Relaxed structures from a DFT study of W on As's site in As2Se3 (C2/m)

They can include metastable forms and reference structures, such as a clean host or a free molecule. Learned potentials proposed many of the starting structures, and made any amorphous part.

A periodic cell (As19Se30W, net moment 1 μB), relaxed in HSE06:
50
Lattice="-0.8078 0 9.4708 6.8407 -9.333 0.0162 6.8407 9.333 0.0162" pbc="T T T"
Se 5.046 -1.759 0.095
Se 5.017 1.767 0.117
Se 5.024 5.555 0.229
Se 5.029 -5.564 0.342
Se 11.821 -0.054 0.365
As 9.547 -3.677 1.225
As 2.792 -1.916 1.226
As 2.813 1.851 1.404
As 9.625 0.133 1.505
As 9.646 3.567 1.494
Se 7.121 -3.769 2.749
Se 6.918 -0.015 2.714
Se 6.957 3.767 2.68
Se 7.256 -7.486 2.794
Se 7.222 7.465 2.77
Se 10.311 1.848 3.099
Se 3.5 -3.815 3.321
Se 10.235 -1.793 3.272
Se 3.613 0.004 3.251
Se 3.594 3.741 3.287
As 8.181 -5.611 4.146
As 7.99 -1.854 4.065
As 1.399 -0.013 4.121
As 8.076 5.568 4.096
As 7.267 1.9 4.186
As 4.891 1.968 5.106
As 4.793 -1.966 5.311
As 4.785 -5.623 5.429
As 4.788 5.66 5.353
As 11.626 0.012 5.476
Se 9.419 -3.711 6.277
Se 2.593 -1.834 6.327
Se 9.39 0.034 6.421
Se 9.415 3.686 6.407
Se 2.434 1.703 6.481
Se 5.792 3.773 6.596
Se 5.806 -3.778 6.673
Se 5.521 -0.003 6.708
Se 5.781 7.513 6.73
Se 5.79 -7.485 6.775
W 3.269 0.063 7.938
As 3.326 -3.838 8.22
As 10.107 -1.783 8.169
As 10.168 1.856 8.22
As 3.354 3.786 8.185
Se 7.859 -1.989 9.149
Se 7.91 1.906 9.238
Se 7.91 5.72 9.173
Se 7.924 -5.636 9.282
Se 1.147 -0.014 9.329

A periodic cell (As19Se30W, charge -1, net moment 2 μB), relaxed in HSE06:
50
Lattice="-0.8078 0 9.4708 6.8407 -9.333 0.0162 6.8407 9.333 0.0162" pbc="T T T"
Se 5.074 1.703 0.089
Se 5.059 -1.924 0.159
Se 4.956 -5.633 0.341
Se 11.763 -0.024 0.328
Se 4.959 5.599 0.291
As 2.8 -1.873 1.232
As 2.867 1.71 1.189
As 9.531 -3.805 1.292
As 9.466 -0.019 1.323
As 9.506 3.756 1.42
Se 7.155 -7.496 2.685
Se 7.035 -3.808 2.725
Se 7.019 -0.021 2.71
Se 7.047 3.771 2.68
Se 7.125 7.504 2.732
Se 3.526 -0.033 3.141
Se 3.483 3.753 3.132
Se 3.45 -3.751 3.167
Se 10.193 -1.88 3.179
Se 10.205 1.842 3.243
As 8.102 -5.658 4.021
As 7.975 -1.915 4.044
As 1.305 0.006 4.024
As 7.955 1.865 4.02
As 8.067 5.634 4.04
As 4.737 5.766 5.334
As 11.601 0.059 5.423
As 5.063 2.125 5.391
As 4.794 -5.584 5.486
As 4.635 -1.775 5.945
Se 9.374 -3.733 6.304
Se 9.374 0.009 6.308
Se 2.823 1.763 6.255
Se 9.387 3.69 6.31
Se 2.315 -1.955 6.392
Se 5.835 4.042 6.672
Se 5.713 7.553 6.734
Se 5.763 -7.483 6.765
Se 6.017 0.596 6.927
Se 5.678 -3.852 6.974
W 3.678 -0.201 7.765
As 3.37 3.739 8.134
As 3.268 -3.897 8.231
As 10.079 -1.844 8.154
As 10.097 1.829 8.231
Se 1.361 -0.057 9.016
Se 7.949 -5.669 9.118
Se 7.817 -1.869 9.171
Se 7.84 1.882 9.245
Se 7.809 5.552 9.284

A periodic cell (As19Se30W, charge -2, net moment 1 μB), relaxed in HSE06:
50
Lattice="-0.8078 0 9.4708 6.8407 -9.333 0.0162 6.8407 9.333 0.0162" pbc="T T T"
Se 5.083 -1.889 0.084
Se 5.059 1.691 0.087
Se 5.004 -5.689 0.346
Se 4.916 5.614 0.327
Se 11.737 -0.072 0.353
As 2.836 -1.925 1.155
As 2.863 1.663 1.179
As 9.512 -3.81 1.302
As 9.45 0.003 1.334
As 9.588 3.809 1.381
Se 7.149 -7.562 2.737
Se 7.008 -3.828 2.736
Se 7.002 -0.016 2.728
Se 7.08 3.795 2.7
Se 7.16 7.469 2.777
Se 3.561 -0.013 3.137
Se 3.455 3.743 3.138
Se 3.524 -3.755 3.159
Se 10.143 -1.911 3.176
Se 10.199 1.803 3.258
As 8.078 -5.673 4.03
As 1.352 -0.019 4.035
As 7.958 1.872 4.019
As 7.937 -1.922 4.058
As 8.149 5.626 4.061
As 4.682 5.751 5.325
As 11.555 -0.009 5.416
As 5.045 2.169 5.358
As 4.895 -5.68 5.478
As 4.672 -1.29 5.903
Se 9.319 -3.771 6.315
Se 9.335 -0.036 6.304
Se 2.802 1.818 6.286
Se 9.446 3.654 6.297
Se 2.327 -2.02 6.468
Se 5.833 4.049 6.641
Se 5.666 7.499 6.734
Se 5.758 -7.618 6.777
Se 5.734 -3.969 6.865
Se 6.032 0.657 6.933
W 3.658 -0.157 7.732
As 3.399 -3.828 7.989
As 3.327 3.755 8.144
As 10.024 -1.834 8.157
As 10.143 1.871 8.297
Se 1.341 -0.083 8.999
Se 7.931 -5.694 9.11
Se 7.784 -1.862 9.179
Se 7.883 5.547 9.245
Se 7.862 1.896 9.259

A periodic cell (As19Se30W, charge -3), relaxed in HSE06:
50
Lattice="-0.8078 0 9.4708 6.8407 -9.333 0.0162 6.8407 9.333 0.0162" pbc="T T T"
Se 5.055 -1.682 0.056
Se 5.088 1.836 0.065
Se 4.884 -5.583 0.229
Se 11.765 0.102 0.28
Se 5.055 5.613 0.281
As 2.842 1.946 1.153
As 9.448 3.779 1.179
As 2.908 -1.659 1.314
As 9.698 -3.711 1.476
As 9.593 -0.207 1.568
Se 7.089 -3.842 2.699
Se 7.22 -7.49 2.808
Se 7.029 -0.124 2.823
Se 7.053 3.781 2.81
Se 7.284 7.597 2.768
Se 10.519 -1.854 3.038
Se 3.564 -3.73 3.121
Se 3.66 0.005 3.201
Se 3.576 3.793 3.236
Se 10.174 1.847 3.258
As 8.187 -5.636 4.088
As 1.447 0.033 4.107
As 7.975 1.902 4.118
As 8.236 5.691 4.067
As 7.606 -2.01 4.234
As 5.301 -2.173 5.222
As 4.663 -5.72 5.268
As 11.438 0.009 5.389
As 4.858 5.675 5.471
As 4.571 1.299 5.923
Se 9.295 3.811 6.233
Se 9.416 -3.682 6.364
Se 2.545 -1.74 6.438
Se 9.23 -0.025 6.373
Se 2.22 1.936 6.469
Se 5.621 -7.514 6.637
Se 5.866 -4.072 6.612
Se 5.72 7.643 6.73
Se 5.786 4 6.82
Se 5.958 -0.618 6.931
W 3.553 0.122 7.723
As 3.233 -3.625 8.056
As 3.45 3.895 8.088
As 10.102 -1.79 8.208
As 9.989 1.862 8.202
Se 1.302 0.094 9.117
Se 7.763 1.983 9.145
Se 7.935 -5.591 9.249
Se 7.9 5.699 9.178
Se 7.886 -1.916 9.288

A periodic cell (As19Se30W, charge -4, net moment 1 μB), relaxed in HSE06:
50
Lattice="-0.8078 0 9.4708 6.8407 -9.333 0.0162 6.8407 9.333 0.0162" pbc="T T T"
Se 5.052 -1.699 0.059
Se 5.081 1.878 0.072
Se 4.893 -5.711 0.345
Se 11.769 0.072 0.257
Se 5.04 5.637 0.267
As 2.84 1.952 1.125
As 9.461 3.79 1.193
As 2.901 -1.666 1.282
As 9.714 -3.707 1.471
As 9.556 -0.206 1.587
Se 7.107 -3.858 2.739
Se 7.215 -7.49 2.824
Se 7.271 7.592 2.768
Se 7.077 -0.133 2.85
Se 7.038 3.819 2.862
Se 10.556 -1.844 3.023
Se 3.558 -3.733 3.098
Se 3.673 0.002 3.143
Se 3.592 3.781 3.226
Se 10.146 1.853 3.277
As 8.209 -5.641 4.11
As 1.467 0.037 4.069
As 8.233 5.691 4.076
As 7.969 1.93 4.169
As 7.701 -2.011 4.259
As 5.401 -2.151 5.218
As 4.643 -5.711 5.264
As 11.404 0.017 5.391
As 4.815 5.676 5.457
As 4.619 1.275 5.917
Se 9.27 3.818 6.22
Se 9.365 -3.698 6.324
Se 9.207 -0.025 6.342
Se 2.256 1.975 6.439
Se 2.515 -1.771 6.451
Se 5.607 -7.497 6.637
Se 5.872 -4.078 6.597
Se 5.673 7.636 6.731
Se 5.76 4.017 6.809
Se 5.996 -0.635 6.97
W 3.605 0.137 7.733
As 3.2 -3.551 7.969
As 3.378 3.861 8.025
As 10.095 -1.802 8.23
As 10.006 1.881 8.28
Se 1.32 0.102 9.08
Se 7.912 -5.588 9.224
Se 7.756 1.967 9.168
Se 7.901 5.692 9.163
Se 7.867 -1.92 9.323

A periodic cell (As19Se30W, charge -1), relaxed in HSE06:
50
Lattice="-0.8078 0 9.4708 6.8407 -9.333 0.0162 6.8407 9.333 0.0162" pbc="T T T"
Se 5.071 -1.855 0.11
Se 5.047 1.68 0.083
Se 5.012 -5.609 0.284
Se 11.771 -0.04 0.338
Se 4.951 5.574 0.306
As 2.817 -1.894 1.232
As 2.852 1.683 1.188
As 9.533 -3.817 1.312
As 9.474 0 1.33
As 9.544 3.819 1.378
Se 7.126 -7.563 2.731
Se 7.015 -3.811 2.691
Se 7.004 -0.014 2.67
Se 7.079 3.793 2.663
Se 7.143 7.502 2.752
Se 3.491 -3.741 3.184
Se 10.163 -1.893 3.196
Se 3.551 -0.026 3.154
Se 3.442 3.736 3.16
Se 10.196 1.82 3.279
As 8.059 -5.665 4.024
As 7.937 -1.92 4.017
As 1.336 -0.015 4.047
As 7.944 1.863 3.996
As 8.111 5.638 4.049
As 4.698 5.739 5.331
As 11.561 0.006 5.405
As 5.054 2.151 5.373
As 4.882 -5.658 5.475
As 4.609 -1.389 5.935
Se 9.331 -3.75 6.332
Se 9.344 -0.014 6.348
Se 2.81 1.773 6.281
Se 9.457 3.68 6.327
Se 2.268 -1.914 6.492
Se 5.824 4.037 6.671
Se 5.676 7.51 6.717
Se 5.757 -7.598 6.768
Se 5.726 -3.94 6.884
Se 5.998 0.602 6.94
W 3.616 -0.195 7.771
As 3.434 -3.897 8.1
As 10.05 -1.827 8.146
As 10.126 1.812 8.245
As 3.336 3.784 8.153
Se 1.312 -0.075 9.044
Se 7.929 -5.666 9.147
Se 7.813 -1.86 9.189
Se 7.854 1.886 9.25
Se 7.867 5.545 9.278

A periodic cell (As19Se30W, charge -3, net moment 2 μB), relaxed in HSE06:
50
Lattice="-0.8078 0 9.4708 6.8407 -9.333 0.0162 6.8407 9.333 0.0162" pbc="T T T"
Se 5.095 -1.697 0.048
Se 5.076 1.913 0.132
Se 4.926 -5.688 0.334
Se 11.781 0.054 0.258
Se 5.011 5.59 0.305
As 2.797 1.924 1.175
As 9.49 3.79 1.169
As 2.926 -1.713 1.303
As 9.678 -3.63 1.531
As 9.568 -0.163 1.547
Se 7.053 -3.809 2.692
Se 7.295 7.51 2.682
Se 7.186 -7.517 2.774
Se 7.059 -0.096 2.815
Se 7.047 3.785 2.875
Se 10.554 -1.847 3.007
Se 3.579 -3.773 3.094
Se 3.65 0.006 3.175
Se 3.521 3.806 3.237
Se 10.19 1.805 3.268
As 1.427 -0.007 4.04
As 8.112 -5.62 4.053
As 8.244 5.656 4.061
As 7.625 -1.981 4.239
As 8.005 1.901 4.161
As 5.309 -2.099 5.179
As 4.707 -5.744 5.264
As 11.496 -0.037 5.417
As 4.719 5.593 5.472
As 4.653 1.728 5.952
Se 9.337 3.776 6.196
Se 2.32 1.91 6.318
Se 9.324 -3.712 6.358
Se 9.286 -0.057 6.353
Se 2.538 -1.714 6.461
Se 5.847 -4.031 6.565
Se 5.688 -7.542 6.657
Se 5.704 7.502 6.734
Se 5.976 -0.617 6.899
Se 5.681 3.883 6.915
W 3.65 0.19 7.769
As 3.264 -3.5 7.964
As 10.053 -1.768 8.185
As 3.269 3.907 8.248
As 10.062 1.896 8.269
Se 1.368 0.083 9.101
Se 7.803 1.956 9.142
Se 7.929 5.696 9.162
Se 7.827 -5.639 9.268
Se 7.857 -1.896 9.289

A periodic cell (As19Se30W, net moment 3 μB), relaxed in HSE06:
50
Lattice="-0.8078 0 9.4708 6.8407 -9.333 0.0162 6.8407 9.333 0.0162" pbc="T T T"
Se 5.057 1.722 0.13
Se 5.032 -1.89 0.168
Se 4.962 -5.622 0.326
Se 11.8 0.003 0.307
Se 5.011 5.595 0.276
As 9.564 -3.755 1.282
As 2.764 -1.862 1.267
As 9.509 -0.007 1.304
As 2.843 1.773 1.253
As 9.513 3.748 1.39
Se 7.171 -7.477 2.7
Se 7.084 -3.794 2.715
Se 7.043 -0.03 2.707
Se 7.034 3.754 2.681
Se 7.118 7.497 2.715
Se 3.425 -3.756 3.175
Se 10.243 -1.875 3.202
Se 3.506 -0.038 3.178
Se 10.219 1.85 3.221
Se 3.514 3.73 3.223
As 8.016 -1.913 4.04
As 1.274 0.005 4.032
As 7.972 1.857 4.018
As 8.034 5.617 4.036
As 8.114 -5.642 4.064
As 4.964 2.059 5.325
As 4.747 5.695 5.329
As 4.762 -5.575 5.445
As 11.623 0.051 5.415
As 4.625 -1.745 5.793
Se 9.401 -3.731 6.32
Se 9.405 0.003 6.317
Se 2.763 1.761 6.286
Se 9.384 3.705 6.303
Se 2.339 -1.904 6.417
Se 5.84 3.899 6.652
Se 5.733 7.52 6.725
Se 5.758 -7.454 6.751
Se 5.683 -3.731 6.866
Se 5.889 0.37 6.894
W 3.554 -0.142 7.863
As 3.291 -3.863 8.248
As 10.149 -1.857 8.154
As 10.109 1.829 8.183
As 3.384 3.747 8.156
Se 1.285 -0.006 9.105
Se 7.959 -5.65 9.156
Se 7.866 -1.908 9.194
Se 7.839 1.843 9.208
Se 7.828 5.579 9.261

A periodic cell (As19Se30W, charge +3), relaxed in DD-RSH-CAM:
50
Lattice="-0.8078 0 9.4708 6.8407 -9.333 0.0162 6.8407 9.333 0.0162" pbc="T T T"
Se 5.052 -1.772 0.167
Se 5.052 1.779 0.16
Se 4.998 -5.634 0.286
Se 11.833 -0.001 0.329
Se 5.004 5.631 0.276
As 9.529 -3.638 1.293
As 9.522 3.637 1.292
As 2.791 -2.01 1.41
As 9.527 0.001 1.363
As 2.785 2.013 1.406
Se 7.235 -7.46 2.704
Se 7.036 -3.752 2.687
Se 7.017 -0.003 2.663
Se 7.027 3.751 2.681
Se 7.231 7.457 2.702
Se 3.414 -3.706 3.208
Se 10.206 -1.877 3.239
Se 10.199 1.878 3.233
Se 3.419 3.698 3.212
Se 3.523 -0.006 3.294
As 7.947 -1.876 4.037
As 7.938 1.873 4.03
As 8.006 -5.569 4.119
As 1.307 -0.003 4.122
As 7.998 5.566 4.113
As 4.85 -5.622 5.428
As 4.788 -1.901 5.358
As 11.67 0.003 5.414
As 4.792 1.898 5.359
As 4.846 5.625 5.42
Se 9.432 -3.752 6.321
Se 9.446 0.003 6.307
Se 9.434 3.755 6.329
Se 2.607 -1.795 6.411
Se 2.609 1.79 6.404
Se 5.782 -3.751 6.74
Se 5.778 3.752 6.739
Se 5.793 -7.481 6.78
Se 5.613 -0.004 6.792
Se 5.792 7.482 6.774
As 3.318 -3.867 8.133
As 3.324 3.864 8.128
As 10.193 -1.796 8.175
W 3.346 0 8.184
As 10.193 1.795 8.178
Se 7.872 -1.853 9.194
Se 1.236 -0.002 9.18
Se 7.871 1.843 9.193
Se 7.89 -5.607 9.257
Se 7.89 5.607 9.252

A periodic cell (As19Se30W, charge +2, net moment 1 μB), relaxed in DD-RSH-CAM:
50
Lattice="-0.8078 0 9.4708 6.8407 -9.333 0.0162 6.8407 9.333 0.0162" pbc="T T T"
Se 5.046 -1.798 0.159
Se 5.044 1.804 0.158
Se 4.986 -5.612 0.306
Se 11.806 0 0.334
Se 4.995 5.613 0.298
As 9.524 -3.666 1.308
As 9.518 0.001 1.342
As 9.515 3.665 1.303
As 2.793 -1.95 1.392
As 2.794 1.947 1.392
Se 7.223 -7.469 2.721
Se 7.041 -3.755 2.691
Se 7.006 -0.002 2.693
Se 7.029 3.752 2.689
Se 7.227 7.465 2.716
Se 3.434 -3.737 3.226
Se 10.21 -1.858 3.205
Se 10.206 1.864 3.196
Se 3.447 3.736 3.238
Se 3.538 -0.003 3.267
As 7.956 -1.876 4.039
As 7.951 1.876 4.033
As 8.039 -5.573 4.112
As 1.315 0 4.119
As 8.028 5.569 4.111
As 4.83 -5.627 5.418
As 4.82 -1.919 5.367
As 11.662 0.001 5.433
As 4.814 1.916 5.365
As 4.822 5.625 5.409
Se 9.425 -3.726 6.306
Se 9.431 0.004 6.322
Se 9.431 3.73 6.309
Se 2.617 -1.794 6.38
Se 2.613 1.791 6.378
Se 5.783 -3.753 6.744
Se 5.778 3.751 6.738
Se 5.791 -7.484 6.775
Se 5.627 -0.004 6.798
Se 5.788 7.484 6.766
W 3.338 -0.004 8.117
As 3.331 -3.827 8.183
As 10.167 -1.825 8.165
As 10.166 1.818 8.169
As 3.333 3.822 8.183
Se 7.866 -1.89 9.182
Se 1.205 0.002 9.233
Se 7.862 1.878 9.178
Se 7.895 5.649 9.25
Se 7.898 -5.647 9.26

A periodic cell (As19Se30W, charge +1, net moment 2 μB), relaxed in DD-RSH-CAM:
50
Lattice="-0.8078 0 9.4708 6.8407 -9.333 0.0162 6.8407 9.333 0.0162" pbc="T T T"
Se 5.044 -1.792 0.184
Se 5.047 1.792 0.178
Se 5.01 -5.602 0.314
Se 5.016 5.602 0.309
Se 11.819 -0.001 0.358
As 9.551 -3.699 1.332
As 2.778 -1.866 1.328
As 9.538 0.002 1.345
As 2.781 1.871 1.324
As 9.546 3.701 1.334
Se 7.155 -7.478 2.745
Se 7.048 -3.771 2.69
Se 6.995 -0.002 2.687
Se 7.042 3.769 2.69
Se 7.152 7.478 2.748
Se 10.208 -1.854 3.239
Se 10.205 1.851 3.233
Se 3.468 -3.761 3.288
Se 3.51 -0.003 3.271
Se 3.472 3.753 3.285
As 7.946 -1.881 4.03
As 7.943 1.878 4.027
As 8.057 -5.602 4.109
As 1.27 0 4.095
As 8.053 5.599 4.11
As 4.808 -1.948 5.287
As 4.812 1.943 5.286
As 4.788 -5.622 5.389
As 11.649 0.001 5.444
As 4.789 5.621 5.384
Se 9.418 -3.722 6.354
Se 2.638 -1.798 6.383
Se 9.42 0.001 6.359
Se 2.642 1.797 6.382
Se 9.416 3.721 6.358
Se 5.78 -3.758 6.694
Se 5.607 -0.003 6.727
Se 5.781 3.756 6.693
Se 5.767 -7.479 6.771
Se 5.768 7.48 6.765
W 3.397 -0.001 8.054
As 3.361 -3.815 8.197
As 10.175 -1.831 8.181
As 10.174 1.83 8.18
As 3.365 3.815 8.19
Se 7.918 -5.638 9.236
Se 7.878 -1.896 9.208
Se 7.877 1.888 9.209
Se 7.914 5.636 9.235
Se 1.168 -0.002 9.257

A periodic cell (As19Se30W, net moment 1 μB), relaxed in DD-RSH-CAM:
50
Lattice="-0.8078 0 9.4708 6.8407 -9.333 0.0162 6.8407 9.333 0.0162" pbc="T T T"
Se 5.056 -1.771 0.11
Se 5.025 1.788 0.132
Se 5.018 5.558 0.227
Se 5.035 -5.576 0.337
Se 11.824 -0.042 0.36
As 9.539 -3.676 1.237
As 2.792 -1.906 1.243
As 2.8 1.857 1.399
As 9.616 0.131 1.499
As 9.638 3.575 1.488
Se 7.117 -3.768 2.74
Se 6.933 -0.023 2.703
Se 6.97 3.774 2.668
Se 7.25 -7.487 2.795
Se 7.229 7.466 2.771
Se 10.281 1.846 3.124
Se 3.505 -3.81 3.309
Se 10.238 -1.797 3.273
Se 3.616 0.009 3.258
Se 3.587 3.734 3.281
As 7.989 -1.864 4.075
As 1.399 -0.007 4.143
As 8.077 5.571 4.11
As 8.172 -5.609 4.157
As 7.301 1.898 4.166
As 4.901 1.957 5.096
As 4.791 -1.96 5.303
As 4.78 5.658 5.337
As 4.789 -5.621 5.415
As 11.625 0.008 5.459
Se 9.408 -3.711 6.278
Se 2.589 -1.838 6.327
Se 9.389 0.029 6.408
Se 9.412 3.693 6.396
Se 2.469 1.708 6.462
Se 5.776 3.769 6.604
Se 5.798 -3.767 6.69
Se 5.523 0.005 6.701
Se 5.765 7.499 6.74
Se 5.789 -7.486 6.772
W 3.281 0.052 7.967
As 3.334 -3.834 8.219
As 10.115 -1.788 8.169
As 10.181 1.854 8.208
As 3.354 3.776 8.17
Se 7.854 -1.974 9.159
Se 7.917 1.904 9.243
Se 7.91 5.705 9.192
Se 7.92 -5.633 9.281
Se 1.122 -0.017 9.324

A periodic cell (As19Se30W, charge -1, net moment 2 μB), relaxed in DD-RSH-CAM:
50
Lattice="-0.8078 0 9.4708 6.8407 -9.333 0.0162 6.8407 9.333 0.0162" pbc="T T T"
Se 5.078 1.707 0.091
Se 5.062 -1.922 0.163
Se 4.962 -5.634 0.338
Se 11.769 -0.025 0.324
Se 4.967 5.601 0.287
As 2.794 -1.876 1.244
As 2.864 1.719 1.2
As 9.527 -3.801 1.29
As 9.462 -0.019 1.325
As 9.501 3.755 1.418
Se 7.161 -7.496 2.684
Se 7.043 -3.809 2.721
Se 7.024 -0.022 2.712
Se 7.048 3.772 2.676
Se 7.13 7.505 2.733
Se 3.495 3.748 3.138
Se 3.456 -3.753 3.172
Se 10.199 -1.881 3.187
Se 3.535 -0.036 3.151
Se 10.209 1.846 3.246
As 8.105 -5.66 4.033
As 1.308 0.006 4.037
As 7.952 1.866 4.03
As 7.977 -1.917 4.057
As 8.068 5.634 4.052
As 4.729 5.759 5.318
As 11.597 0.059 5.408
As 5.064 2.116 5.378
As 4.791 -5.577 5.472
As 4.641 -1.762 5.942
Se 9.363 -3.734 6.298
Se 9.366 0.009 6.301
Se 2.817 1.763 6.251
Se 9.381 3.695 6.305
Se 2.31 -1.952 6.384
Se 5.83 4.033 6.67
Se 5.705 7.548 6.731
Se 5.757 -7.48 6.762
Se 6.02 0.584 6.921
Se 5.681 -3.843 6.971
W 3.671 -0.197 7.775
As 3.373 3.739 8.131
As 3.274 -3.892 8.23
As 10.086 -1.846 8.15
As 10.102 1.829 8.225
Se 1.357 -0.057 9.022
Se 7.942 -5.672 9.121
Se 7.813 -1.874 9.174
Se 7.832 1.878 9.244
Se 7.805 5.554 9.28

A periodic cell (As19Se30W, charge -2, net moment 1 μB), relaxed in DD-RSH-CAM:
50
Lattice="-0.8078 0 9.4708 6.8407 -9.333 0.0162 6.8407 9.333 0.0162" pbc="T T T"
Se 5.081 -1.899 0.127
Se 5.08 1.698 0.089
Se 4.992 -5.67 0.313
Se 11.748 -0.062 0.34
Se 4.944 5.621 0.309
As 2.829 -1.908 1.197
As 2.863 1.677 1.189
As 9.515 -3.801 1.286
As 9.454 0.002 1.33
As 9.554 3.789 1.383
Se 7.162 -7.541 2.719
Se 7.032 -3.827 2.72
Se 7.002 -0.019 2.722
Se 7.083 3.803 2.693
Se 7.158 7.468 2.796
Se 3.53 -3.755 3.158
Se 10.157 -1.906 3.189
Se 3.565 -0.035 3.161
Se 3.487 3.736 3.158
Se 10.204 1.813 3.253
As 8.093 -5.675 4.034
As 7.941 1.881 4.01
As 7.938 -1.923 4.064
As 1.347 -0.014 4.058
As 8.169 5.647 4.099
As 5.064 2.163 5.339
As 4.652 5.733 5.291
As 11.541 0.003 5.398
As 4.891 -5.639 5.468
As 4.68 -1.333 5.92
Se 9.302 -3.776 6.317
Se 9.318 -0.024 6.302
Se 2.816 1.806 6.274
Se 9.44 3.67 6.294
Se 2.251 -1.996 6.475
Se 5.832 4.045 6.638
Se 5.639 7.489 6.715
Se 5.744 -7.601 6.769
Se 5.751 -3.949 6.874
Se 6.032 0.605 6.917
W 3.658 -0.171 7.747
As 3.379 -3.83 8.039
As 10.048 -1.847 8.148
As 3.351 3.741 8.133
As 10.141 1.86 8.249
Se 1.34 -0.076 9.014
Se 7.94 -5.705 9.111
Se 7.783 -1.886 9.195
Se 7.847 1.889 9.245
Se 7.886 5.548 9.233

A periodic cell (As19Se30W, charge -3), relaxed in DD-RSH-CAM:
50
Lattice="-0.8078 0 9.4708 6.8407 -9.333 0.0162 6.8407 9.333 0.0162" pbc="T T T"
Se 5.053 -1.688 0.054
Se 5.088 1.833 0.084
Se 4.904 -5.585 0.228
Se 11.782 0.103 0.28
Se 5.064 5.624 0.28
As 2.842 1.942 1.191
As 9.45 3.778 1.193
As 2.891 -1.67 1.315
As 9.672 -3.716 1.467
As 9.584 -0.2 1.56
Se 7.096 -3.844 2.688
Se 7.219 -7.49 2.82
Se 7.033 -0.125 2.815
Se 7.061 3.794 2.798
Se 7.281 7.599 2.767
Se 3.575 -3.725 3.131
Se 10.502 -1.85 3.055
Se 3.673 0.022 3.208
Se 3.597 3.78 3.236
Se 10.188 1.857 3.258
As 8.205 -5.643 4.104
As 1.459 0.035 4.127
As 7.977 1.912 4.115
As 8.234 5.707 4.073
As 7.614 -2.013 4.229
As 5.278 -2.168 5.194
As 4.642 -5.718 5.261
As 11.426 0.003 5.363
As 4.86 5.645 5.452
As 4.599 1.315 5.915
Se 9.271 3.804 6.238
Se 9.416 -3.685 6.357
Se 2.56 -1.732 6.431
Se 9.217 -0.02 6.367
Se 2.205 1.935 6.479
Se 5.606 -7.514 6.635
Se 5.851 -4.057 6.608
Se 5.714 7.63 6.714
Se 5.79 3.978 6.821
Se 5.951 -0.599 6.908
W 3.563 0.121 7.721
As 3.256 -3.645 8.074
As 3.443 3.883 8.102
As 10.121 -1.798 8.207
As 9.989 1.853 8.187
Se 1.307 0.097 9.121
Se 7.755 1.98 9.16
Se 7.895 5.715 9.186
Se 7.926 -5.582 9.254
Se 7.873 -1.915 9.28

A periodic cell (As19Se30W, charge -4, net moment 1 μB), relaxed in DD-RSH-CAM:
50
Lattice="-0.8078 0 9.4708 6.8407 -9.333 0.0162 6.8407 9.333 0.0162" pbc="T T T"
Se 5.055 -1.7 0.06
Se 5.08 1.868 0.082
Se 4.902 -5.707 0.332
Se 11.786 0.079 0.251
Se 5.046 5.635 0.261
As 2.838 1.946 1.165
As 9.462 3.789 1.202
As 2.887 -1.681 1.29
As 9.69 -3.709 1.468
As 9.554 -0.203 1.582
Se 7.115 -3.859 2.736
Se 7.211 -7.484 2.834
Se 7.08 -0.135 2.84
Se 7.275 7.588 2.761
Se 7.039 3.828 2.85
Se 10.569 -1.844 3.029
Se 3.567 -3.732 3.102
Se 3.688 0.018 3.159
Se 3.612 3.772 3.23
Se 10.161 1.861 3.277
As 8.226 -5.645 4.129
As 1.475 0.045 4.084
As 8.233 5.706 4.084
As 7.965 1.935 4.155
As 7.717 -2.01 4.26
As 5.39 -2.144 5.197
As 4.624 -5.71 5.258
As 11.391 0.015 5.367
As 4.811 5.65 5.435
As 4.632 1.293 5.918
Se 9.248 3.818 6.227
Se 9.365 -3.704 6.326
Se 9.191 -0.02 6.339
Se 2.518 -1.768 6.446
Se 2.231 1.956 6.441
Se 5.595 -7.497 6.634
Se 5.857 -4.066 6.597
Se 5.668 7.627 6.71
Se 5.763 4 6.807
Se 5.99 -0.613 6.95
W 3.606 0.131 7.733
As 3.218 -3.561 7.981
As 3.386 3.852 8.054
As 10.108 -1.799 8.22
As 10.006 1.878 8.257
Se 1.325 0.102 9.09
Se 7.904 -5.587 9.237
Se 7.75 1.961 9.177
Se 7.892 5.708 9.173
Se 7.855 -1.919 9.312

A periodic cell (As19Se30W, charge -1), relaxed in DD-RSH-CAM:
50
Lattice="-0.8078 0 9.4708 6.8407 -9.333 0.0162 6.8407 9.333 0.0162" pbc="T T T"
Se 5.068 -1.87 0.128
Se 5.064 1.695 0.084
Se 5.002 -5.616 0.277
Se 11.773 -0.042 0.325
Se 4.97 5.583 0.29
As 2.845 1.695 1.192
As 9.532 -3.804 1.298
As 2.809 -1.885 1.258
As 9.47 0 1.324
As 9.523 3.792 1.385
Se 7.136 -7.558 2.725
Se 7.035 -3.814 2.681
Se 7.002 -0.023 2.672
Se 7.078 3.799 2.668
Se 7.15 7.508 2.778
Se 3.502 -3.743 3.181
Se 10.177 -1.894 3.203
Se 3.563 -0.043 3.166
Se 3.468 3.722 3.177
Se 10.201 1.823 3.267
As 8.072 -5.665 4.031
As 7.943 -1.926 4.03
As 7.929 1.87 3.993
As 1.343 -0.004 4.071
As 8.135 5.65 4.092
As 4.666 5.723 5.298
As 11.546 0.017 5.388
As 5.074 2.155 5.355
As 4.878 -5.619 5.468
As 4.642 -1.389 5.95
Se 9.311 -3.762 6.322
Se 9.328 -0.008 6.334
Se 2.83 1.768 6.279
Se 9.447 3.688 6.313
Se 2.21 -1.906 6.529
Se 5.827 4.037 6.671
Se 5.651 7.499 6.697
Se 5.742 -7.581 6.768
Se 5.727 -3.904 6.891
Se 5.999 0.557 6.934
W 3.622 -0.2 7.784
As 3.384 -3.877 8.113
As 10.073 -1.841 8.135
As 3.349 3.767 8.139
As 10.137 1.821 8.217
Se 1.316 -0.07 9.044
Se 7.931 -5.674 9.141
Se 7.812 -1.887 9.199
Se 7.844 1.881 9.241
Se 7.867 5.544 9.27
